Computed properties of Al6As5P (Cm)

Al6As5P was modelled from AlN (F-43m) by replacing N by P, then replacing 83.3% of the P by As in an ordered pattern.

Method
The geometry is from PBEsol (VASP, 370 eV cutoff) under symmetry constraints. Single-point runs followed with the hybrid PBE0@PBE (GPAW). Values from the machine-learned potential PET-OMat-S follow a separate relaxation.

Computing times, on virtual CPUs of a shared server
Method | k-points | One run
PBEsol (VASP) | 4×4×4 | not given
PBE0@PBE (GPAW) | 3×3×2 | 97 s on 2 CPUs
PET-OMat-S | n/a | under 1 s on 1 CPU
One run is the wall time to compute the 12-atom cell from scratch, at fixed geometry with those k-points, plus any analysis of its bands, orbitals and charges, which differs between methods.

The PBE0@PBE k-mesh misses a band edge, which was reached by a step of 0.31 eV along the PBEsol bands. The formation energy's elemental references include orthorhombic P.

Structure
The crystal is monoclinic, Cm (No. 8), with a = 6.913 Å, b = 11.975 Å, c = 6.913 Å, β = 109.5°. Its sites are As 4b (0.458, 0.3346, 0.375), 4b (0.458, 0.1672, 0.876), 2a (0.459, 0, 0.374); P 2a (0.959, 0, 0.875); Al 4b (0.336, 0.3379, 0.998), 4b (0.333, 0.1669, 0.499), 2a (0.325, 0, 0.997), 2a (0.836, 0, 0.509).

Stability
At 0 K, PET-OMat-S finds no imaginary vibration at the zone centre.

Properties
Band gap (eV): PBEsol gives 1.32, PBE0@PBE gives 2.73
Formation energy (eV/atom): PBEsol gives −0.456, PET-OMat-S gives −0.503
Volume per atom (Å³): PBEsol gives 22.48, PET-OMat-S gives 23.07
Bulk modulus (GPa): PET-OMat-S gives 70
Harmonic-mean hole mass (m_e): PBEsol gives 0.25

In PBEsol the gap is indirect; the valence edge is mainly As p; the conduction edge is mainly Al p and As s.